Relaxed structures: ZrOS

One point defect at a time was put into ZrOS: O vacancy; S vacancy; Zr vacancy. The perfect cell has 24 atoms. Its lattice was held, and the atoms relaxed.

A neutral O vacancy in ZrOS (P4/nmm), 24-atom cell, relaxed in PBE (Quantum ESPRESSO):
{"group": "I-4m2", "cell": {"a": 7.22, "c": 12.783}, "sites": [["O", "2b", 0, 0, 0.5], ["O", "4f", 0, 0.5, 0.0005], ["O", "8g", 0.2438, 0.2438, 0], ["S", "8i", 0, 0.2475, 0.1846], ["S", "8i", 0, 0.2484, 0.6854], ["Zr", "8i", 0, 0.2516, 0.4021], ["Zr", "8i", 0, 0.2517, 0.8993]]}

A neutral S vacancy in ZrOS (P4/nmm), 24-atom cell, relaxed in PBE (Quantum ESPRESSO):
{"group": "I4mm", "cell": {"a": 7.22, "c": 12.783}, "sites": [["O", "8d", 0, 0.2469, 0.4977], ["O", "8d", 0, 0.2505, 0.0004], ["S", "2a", 0, 0, 0.8118], ["S", "4b", 0, 0.5, 0.3133], ["S", "8c", 0.2421, 0.2421, 0.1891], ["Zr", "2a", 0, 0, 0.1018], ["Zr", "2a", 0, 0, 0.5953], ["Zr", "4b", 0, 0.5, 0.0978], ["Zr", "8c", 0.2471, 0.2471, 0.9016]]}

A neutral Zr vacancy in ZrOS (P4/nmm), 24-atom cell, relaxed in PBE (Quantum ESPRESSO):
{"group": "I4mm", "cell": {"a": 7.22, "c": 12.783}, "sites": [["O", "8d", 0, 0.2449, 0.2475], ["O", "8d", 0, 0.2684, 0.7591], ["S", "2a", 0, 0, 0.4346], ["S", "2a", 0, 0, 0.9411], ["S", "4b", 0, 0.5, 0.4455], ["S", "8c", 0.243, 0.243, 0.0575], ["Zr", "2a", 0, 0, 0.1454], ["Zr", "4b", 0, 0.5, 0.158], ["Zr", "8c", 0.2497, 0.2497, 0.8409]]}
